Relaxed structures: Bi3AsSe3

In Bi3AsSe3, one Se atom in 12 (site 1 of 3) was replaced by Cl or Te. All runs used one cell of 28 atoms, in which the atoms and the lattice relaxed.

Bi3AsSe3 (P21/m), relaxed in PBEsol:
{"group": "P2_1/m", "cell": {"a": 8.266, "b": 4.204, "c": 11.759, "beta": 99.88}, "sites": [["As", "2e", 0.162, 0.25, 0.6421], ["Bi", "2e", 0.0873, 0.25, 0.3571], ["Bi", "2e", 0.2271, 0.25, 0.894], ["Bi", "2e", 0.4082, 0.75, 0.6408], ["Se", "2e", 0.0284, 0.25, 0.1233], ["Se", "2e", 0.3405, 0.75, 0.3751], ["Se", "2e", 0.467, 0.75, 0.8776]]}

Cl substituting for Se (site 1 of 3) in Bi3AsSe3 (P21/m), 1 in 12, relaxed in r2SCAN:
28
Lattice="0 -8.5489 0 8.3109 -4.2744 -1.1124 -2.1449 4.2744 12.3519" pbc="T T T"
Cl 7.605 -9.618 0.535
Se 7.703 -5.343 0.495
Bi 5.657 -7.403 0.741
Bi 5.657 -3.283 0.741
Se 3.625 -9.618 0.998
Se 3.705 -5.343 1.046
As 6.015 -7.485 3.588
As 6.015 -3.201 3.588
Bi 3.855 -5.343 4.023
Bi 3.831 -1.069 3.968
Se 1.912 -7.466 4.207
Se 1.912 -3.22 4.207
Bi -0.374 -1.069 4.338
Bi -0.385 -5.343 4.632
Se 4.212 -1.069 6.848
Se 4.227 -5.343 6.914
Bi 6.528 -7.477 7.008
Bi 6.528 -3.209 7.008
Bi 2.212 -7.485 7.313
Bi 2.212 -3.201 7.313
As 0.073 -5.343 7.476
As 0.093 -1.069 7.565
Se 2.586 -3.194 10.058
Se 2.586 1.057 10.058
Bi 0.594 -1.069 10.455
Bi 0.614 -5.343 10.653
Se -1.438 -3.237 10.789
Se -1.438 1.1 10.789

Cl substituting for Se (site 1 of 3) in Bi3AsSe3 (P21/m), 1 in 12, relaxed in PBEsol:
28
Lattice="0 -8.4831 0 8.1702 -4.2415 -1.1367 -2.1643 4.2415 12.2059" pbc="T T T"
Se 7.522 -5.302 0.389
Cl 7.422 -9.543 0.507
Bi 5.481 -7.346 0.701
Bi 5.481 -3.258 0.701
Se 3.484 -9.543 1.004
Se 3.531 -5.302 1.028
As 5.898 -7.422 3.573
As 5.898 -3.182 3.573
Bi 3.842 -1.06 3.879
Bi 3.85 -5.302 3.963
Se 1.82 -7.408 4.169
Se 1.82 -3.196 4.169
Bi -0.318 -1.06 4.252
Bi -0.321 -5.302 4.542
Bi 6.347 -7.419 6.834
Se 4.173 -5.302 6.842
Bi 6.347 -3.184 6.834
Se 4.167 -1.06 6.785
Bi 2.137 -7.439 7.203
Bi 2.137 -3.165 7.203
As 0.08 -5.302 7.402
As 0.076 -1.06 7.408
Se 2.541 -3.175 9.962
Se 2.541 1.054 9.962
Bi 0.529 -1.06 10.313
Bi 0.547 -5.302 10.455
Se -1.475 -3.204 10.658
Se -1.475 1.083 10.658

Te substituting for Se (site 1 of 3) in Bi3AsSe3 (P21/m), 1 in 12, relaxed in r2SCAN:
28
Lattice="0 -8.4161 0 8.4602 -4.2081 -1.2281 -2.3377 4.2081 12.6034" pbc="T T T"
Te 7.879 -9.468 0.29
Se 7.701 -5.26 0.504
Bi 5.613 -7.345 0.757
Bi 5.613 -3.175 0.757
Se 3.588 -9.468 1.08
Se 3.541 -5.26 1.093
As 5.99 -7.368 3.647
As 5.99 -3.152 3.647
Bi 4.068 -5.26 3.832
Bi 4.068 -1.052 3.827
Bi -0.223 -5.26 4.385
Bi -0.262 -1.052 4.368
Se 1.719 -7.373 4.483
Se 1.719 -3.147 4.483
Se 4.42 -5.26 6.945
Se 4.418 -1.052 6.934
Bi 6.365 -7.365 6.997
Bi 6.365 -3.155 6.997
Bi 2.06 -7.367 7.56
Bi 2.06 -3.154 7.56
As 0.151 -5.26 7.737
As 0.145 -1.052 7.738
Se 2.515 -3.149 10.33
Se 2.515 1.045 10.33
Bi 0.463 -5.26 10.62
Bi 0.465 -1.052 10.621
Se -1.615 -3.163 10.865
Se -1.615 1.059 10.865

Te substituting for Se (site 1 of 3) in Bi3AsSe3 (P21/m), 1 in 12, relaxed in PBEsol:
28
Lattice="0 -8.3662 0 8.2485 -4.1831 -1.1324 -2.1895 4.1831 12.2387" pbc="T T T"
Te 7.737 -9.412 0.23
Se 7.547 -5.229 0.43
Bi 5.509 -7.303 0.728
Bi 5.509 -3.155 0.728
Se 3.485 -9.412 1.073
Se 3.442 -5.229 1.079
As 5.935 -7.324 3.661
As 5.935 -3.134 3.661
Bi 3.906 -5.229 3.842
Bi 3.903 -1.046 3.836
Bi -0.323 -1.046 4.249
Se 1.803 -7.325 4.306
Bi -0.302 -5.229 4.274
Se 1.803 -3.133 4.306
Bi 6.373 -7.322 6.848
Se 4.266 -5.229 6.836
Bi 6.373 -3.136 6.848
Se 4.267 -1.046 6.832
Bi 2.158 -7.323 7.281
Bi 2.158 -3.135 7.281
As 0.138 -5.229 7.462
As 0.129 -1.046 7.454
Se 2.555 -3.133 10.063
Se 2.555 1.041 10.063
Bi 0.507 -5.229 10.388
Bi 0.511 -1.046 10.383
Se -1.527 -3.139 10.673
Se -1.527 1.048 10.673
